Computed properties of BaZrAl4Si3Ge (Pm)

This crystal was built from BaZrAl4Ge4 (P2/m; itself made from LaAl2Ge2 by substitution) by replacing 75% of the Ge by Si in an ordered pattern.

Method
VASP relaxed the cell in PBE, with PBE PAW potentials (Al, Si, Ge_d, Zr_sv, Ba_sv_GW), a 520 eV cutoff, Gaussian smearing of 0.1 eV. A copy was also relaxed with the machine-learned potential MACE-MPA-0.

Computing times, on virtual CPUs of a shared server
Method | k-points | One run
PBE (VASP) | 5×8×5 | 2.9 min on 2 CPUs
MACE-MPA-0 | n/a | under 1 s on 1 CPU
One run is the wall time to compute the 10-atom cell from scratch, at fixed geometry with those k-points, plus any analysis of its bands, orbitals and charges, which differs between methods.

The density of states is a broadened average over interpolated bands, and can be 20% or more from the value at the Fermi level itself. A review of the runs doubts the density of states, as the k-mesh, or the interpolation on it, may be too coarse.

Properties
Method | Formation energy (eV/atom) | Volume per atom (Å³) | Bulk modulus (GPa) | Density of states within 0.4 eV of E_F (states/eV per atom)
PBE | −0.197 | 21.29 | n/a | 0.37
MACE-MPA-0 | −0.209 | 21.18 | 70 | n/a

It has no band gap in PBE.

Stability
At 0 K, MACE-MPA-0 finds no imaginary vibration in a supercell of 40 atoms.

Structure
The crystal is monoclinic (Pm). Its primitive cell in fractional coordinates:
a, b, c = 6.955, 4.196, 7.295 Å; α, β, γ = 90°, 89.58°, 90°
Al 0.6553 0.5 0.8225
Al 0.3917 0 0.6676
Al 0.6193 0 0.3386
Al 0.3491 0.5 0.171
Si 0.2861 0.5 0.8174
Si 0.7602 0 0.6463
Si 0.7143 0.5 0.1808
Ge 0.2377 0 0.3566
Zr 0.9869 0.5 0.5005
Ba 0.9996 0 0.9988